Rb2Na2SeTe (P4mm)

This crystal was derived from Cs2Na2SeTe (P4mm) by replacing Cs by Rb.

r2SCAN: meta-GGA DFT (VASP), gave the structure
HSE06: hybrid DFT (VASP), at the r2SCAN geometry

Computing times, on virtual CPUs of a shared AMD EPYC server
Method | k-points | One run
r2SCAN (VASP) | 5×5×3 | not given
TASK (GPAW) | 5×5×3 | 1.7 min on 2 CPUs
r2SCAN+D3(BJ) (VASP) | 5×5×3 | not given
DSH (VASP) | 3×3×2 | not given
HSE06 (VASP) | 3×3×2 | not given
One run is the wall time to compute the 6-atom cell from scratch, at fixed geometry with those k-points, plus any analysis of its bands, orbitals and charges, which differs between methods. One run of DSH (VASP) leaves out the run for its permittivity.

Spin-orbit coupling is left out of the properties listed below, though the crystal holds Te. For the thermal conductivity, force constants were fitted to randomly displaced supercells, with k-meshes of their own, for the phonons' Boltzmann equation with three-phonon, four-phonon and isotope scattering. The crystal is perfect, ordered and at its 0 K volume, and conduction and scattering by electrons are left out. With r2SCAN or PBEsol, half of about 90 measured crystals came within a fifth and nine in ten within a factor of 2, not counting the softest and most anharmonic, for which no value is given. Heat that tunnels between modes is added, by Wigner's formula. Where no program gave Born charges under r2SCAN, PBEsol's were used, which in eleven tests changed a value by up to 4%. Where vibrations are sensitive to thermal motion, as here, PBEsol has typically come out a sixth too low. A random alloy can conduct several times less than an ordered one, and tens of times less if its masses differ widely. A learned potential lacks long-range dipole forces, and is typically 10 to 25% from DFT.

Property | Method and value
Band gap (eV) | r2SCAN gives 2.45, HSE06 gives 2.71
Formation energy (eV/atom) | r2SCAN gives −1.254
Volume per atom (Å³) | r2SCAN gives 34.17
Mean lattice thermal conductivity at 300 K (W/(m K)) | r2SCAN gives 1.13

In r2SCAN the gap is nearly direct; the valence edge is mainly Te p and Se p; the conduction edge is mainly Rb s, Te s and Na s. TASK in the program GPAW disagrees on the band gap, giving 4.46 eV. The hybrid DSH in the program VASP disagrees on the band gap, giving 3.58 eV.

At 0 K, PBEsol in the program VASP finds no imaginary vibration at the zone centre.

data_Rb2Na2SeTe
_symmetry_space_group_name_H-M 'P4mm'
_symmetry_Int_Tables_number 99
_cell_length_a 5.014
_cell_length_b 5.014
_cell_length_c 8.154
_cell_angle_alpha 90
_cell_angle_beta 90
_cell_angle_gamma 90
loop_
_atom_site_label
_atom_site_fract_x
_atom_site_fract_y
_atom_site_fract_z
Na1 0 0.5 0.6743
Se1 0.5 0.5 0.8699
Te1 0 0 0.4498
Rb1 0 0 0.0006
Rb2 0.5 0.5 0.3041